Monoclinic Sr2MnB2O6 from first principles

The starting structure is that of Sr2CuB2O6 (P21/c), with Cu replaced by Mn.

Method
VASP relaxed the atoms and the lattice in PBE+U, with PBE PAW potentials (B, O, Mn_pv, Sr_sv), a 520 eV cutoff, Gaussian smearing of 0.05 eV, U = 3.9 eV on Mn d and 4×3×4 k-points along the computed cell's own vectors. r2SCAN was run once at that geometry, with no U, from the same starting spins. The spins are collinear and spin–orbit coupling is left out, so no moment has an orbital part. An atom's moment is the part within a sphere round it, so the atoms' moments needn't add up to the cell's. In a test, such moments on V to Ni lay typically 0.2 to 0.4 μB from measured ordered moments. In a test, a search of spin orders like the one below ended with antiparallel spins for three in four known antiferromagnets, and with parallel ones for seven in eight ferromagnets.

Computing times, on virtual CPUs of a shared server
Method | k-points | Work | Runs | Total CPU time
PBE+U (VASP) | 4×3×4 | 1 cell of 22 atoms, relaxed | 5 | 88 min
r2SCAN (VASP) | 4×3×4 | 1 cell of 22 atoms, fixed geometry | 1 | 57 min
A total includes any relaxation, mostly from another method's geometry, and further runs for band edges, spin states, other properties or references, whose cells and meshes can differ.

The atoms moved far, or the cell changed much in shape, as it relaxed. So its bonds may not be those of the starting structure. The PBE+U formation energy is against the pure elements, each relaxed by the same method but with no U on Mn. It includes the fitted corrections of Wang et al. (2021) that the Materials Project uses: −0.687 eV for each O and −1.668 eV for each Mn. In a test on known compounds, such values lay typically 0.05 eV per atom from measured enthalpies, and over 0.18 in one case of ten. It doesn't show whether the crystal is stable against other compounds.

Structure
The crystal is monoclinic (P21/c). Its 22-atom cell in extended XYZ format, in Å:
22
Lattice="6.3885 0 -0.1911 0 8.7157 0 -3.2462 0 5.5024" pbc="T T T"
B -1.856 2.041 4.607
B 4.999 6.675 0.705
B -0.233 2.317 1.855
B 3.376 6.399 3.456
O -1.65 6.266 3.95
O 3.17 1.908 4.113
O 2.7 5.219 3.149
O 4.323 7.854 0.398
O -1.181 0.861 4.913
O 0.442 3.496 2.162
O 4.363 5.439 0.675
O 0.403 1.081 1.885
O -1.22 3.277 4.636
O 2.74 7.635 3.426
O -0.027 6.808 1.198
O 4.793 2.45 1.362
Mn -1.623 4.358 2.751
Mn 0 0 0
Sr 1.747 5.163 0.824
Sr 3.018 0.805 1.736
Sr 1.395 3.553 4.487
Sr 0.124 7.91 3.575

Spin moments in μB, in the same order of atoms:
PBE+U: 0.00 0.00 0.00 0.00 0.02 −0.02 0.02 −0.02 −0.02 0.02 0.02 −0.02 0.02 −0.02 −0.02 0.02 4.62 −4.62 0.00 0.00 0.00 0.00
r2SCAN: 0.00 0.00 0.00 0.00 0.03 −0.03 0.03 −0.03 −0.03 0.03 0.02 −0.02 0.02 −0.02 −0.03 0.03 4.55 −4.55 0.00 0.00 0.00 0.00

Results
Property | Method and value
Net spin moment of the 22-atom cell | PBE+U gives 0.00 μB, r2SCAN gives 0.00 μB
Formation energy | PBE+U gives −2.973 eV/atom
Volume | PBE+U gives 13.68 Å³ per atom

In PBE+U the state given has antiparallel spins that cancel, and a gap at the computed k-points. Its spins started with sizes of 5 μB on Mn. The crystal was first relaxed from a start with parallel spins, and one other pattern of signs was then tried at that geometry. That lay 3 meV per atom of Mn below the first state, so it was relaxed in its turn and is the one given. The first had parallel spins, with a net moment of 10.00 μB for this cell. So small a difference leaves the true order open. The relaxation kept the symmetry of the atoms and their starting spins. Any distortions of under 0.02 Å were then averaged out.